Hexagonal Ca3Hg3AsP2 from first principles

This crystal was built from CaHgP (P-62m; itself made from CaAgP by substitution) by replacing 33.3% of the P by As in an ordered pattern.

Method
Structure relaxed by PBE in the program VASP. Also run on that structure: r2SCAN (VASP). Relaxed separately: the machine-learned potential PET-MAD-S 1.6.

Computing times, on virtual CPUs of a shared server
Method | k-points | One run
PBE (VASP) | 5×5×8 | 2.7 min on 1 CPU
r2SCAN (VASP) | 5×5×8 | 4.9 min on 2 CPUs
PET-MAD-S 1.6 | n/a | under 1 s on 1 CPU
One run is the wall time to compute the 9-atom cell from scratch, at fixed geometry with those k-points, plus any analysis of its bands, orbitals and charges, which differs between methods.

A machine-learned potential finds that this structure, once disturbed, distorts and gains at least 5 meV per atom. The density of states is a broadened average over interpolated bands, and can be 20% or more from the value at the Fermi level itself. The formation energy's elemental references include orthorhombic P.

Properties
Property | PBE | PET-MAD-S 1.6 | r2SCAN
Formation energy (eV/atom) | −0.569 | −0.661 | n/a
Volume per atom (Å³) | 23.83 | 22.97 | n/a
Density of states within 0.4 eV of E_F (states/eV per atom) | 0.39 | n/a | 0.35

It has no band gap in PBE.

Stability
At 0 K, PET-MAD-S 1.6 finds it unstable, with imaginary vibration at the zone centre (down to 115i cm⁻¹).

Structure
The crystal is hexagonal (P-62m). Its primitive cell in fractional coordinates:
a, b, c = 7.666, 7.666, 4.214 Å; α, β, γ = 90°, 90°, 120°
As 0 0 0.5
P 0.3333 0.6667 0
P 0.6667 0.3333 0
Ca 0.5924 0 0.5
Ca 0.4076 0.4076 0.5
Ca 0 0.5924 0.5
Hg 0.2626 0 0
Hg 0.7374 0.7374 0
Hg 0 0.2626 0